Relaxed structures: Sc4AsBi3

One point defect at a time was put into Sc4AsBi3: Bi vacancy (site 1 of 2); Bi vacancy (site 2 of 2). The perfect cell has 32 atoms. Its lattice was held, and the atoms relaxed.

A neutral Bi vacancy (site 1 of 2) in Sc4AsBi3 (Cmmm), 32-atom cell, relaxed in r2SCAN:
{"group": "Immm", "cell": {"a": 8.347, "b": 11.759, "c": 16.559}, "sites": [["As", "2a", 0, 0, 0], ["As", "2c", 0, 0, 0.5], ["As", "4i", 0, 0, 0.2555], ["Bi", "2d", 0, 0.5, 0], ["Bi", "4j", 0, 0.5, 0.2533], ["Bi", "16o", 0.2466, 0.2536, 0.3765], ["Sc", "4g", 0, 0.2358, 0], ["Sc", "4h", 0, 0.2227, 0.5], ["Sc", "8l", 0, 0.2426, 0.2503], ["Sc", "8m", 0.2117, 0, 0.1349], ["Sc", "8m", 0.2376, 0, 0.376]]}

A neutral Bi vacancy (site 1 of 2) in Sc4AsBi3 (Cmmm), 32-atom cell, relaxed in PBEsol:
{"group": "Immm", "cell": {"a": 8.272, "b": 11.62, "c": 16.325}, "sites": [["As", "2a", 0, 0, 0], ["As", "2c", 0, 0, 0.5], ["As", "4i", 0, 0, 0.2556], ["Bi", "2d", 0, 0.5, 0], ["Bi", "4j", 0, 0.5, 0.2529], ["Bi", "16o", 0.2473, 0.2531, 0.3763], ["Sc", "4g", 0, 0.2354, 0], ["Sc", "4h", 0, 0.2243, 0.5], ["Sc", "8l", 0, 0.2413, 0.2505], ["Sc", "8m", 0.212, 0, 0.1339], ["Sc", "8m", 0.2356, 0, 0.3763]]}

A neutral Bi vacancy (site 2 of 2) in Sc4AsBi3 (Cmmm), 32-atom cell, relaxed in r2SCAN:
{"group": "C2/m", "cell": {"a": 14.42, "b": 16.559, "c": 8.347, "beta": 125.37}, "sites": [["As", "8j", 0.2491, 0.1244, 0.5007], ["Bi", "2a", 0, 0, 0], ["Bi", "2b", 0, 0.5, 0], ["Bi", "2d", 0, 0.5, 0.5], ["Bi", "4g", 0, 0.2468, 0], ["Bi", "4h", 0, 0.2487, 0.5], ["Bi", "8j", 0.2473, 0.1236, 0.9946], ["Sc", "4i", 0.2493, 0, 0.7291], ["Sc", "4i", 0.2497, 0, 0.2692], ["Sc", "8j", 0.0099, 0.3745, 0.2593], ["Sc", "8j", 0.0117, 0.1233, 0.2642], ["Sc", "8j", 0.2498, 0.2487, 0.7321]]}

A neutral Bi vacancy (site 2 of 2) in Sc4AsBi3 (Cmmm), 32-atom cell, relaxed in PBEsol:
{"group": "C2/m", "cell": {"a": 14.263, "b": 16.325, "c": 8.272, "beta": 125.44}, "sites": [["As", "8j", 0.2494, 0.1245, 0.0008], ["Bi", "2b", 0, 0.5, 0], ["Bi", "2c", 0, 0, 0.5], ["Bi", "2d", 0, 0.5, 0.5], ["Bi", "4g", 0, 0.2491, 0], ["Bi", "4h", 0, 0.2452, 0.5], ["Bi", "8j", 0.2479, 0.1238, 0.4959], ["Sc", "4i", 0.248, 0, 0.2266], ["Sc", "4i", 0.2498, 0, 0.7717], ["Sc", "8j", 0.0109, 0.3741, 0.7593], ["Sc", "8j", 0.0123, 0.1218, 0.7679], ["Sc", "8j", 0.2499, 0.2488, 0.23]]}
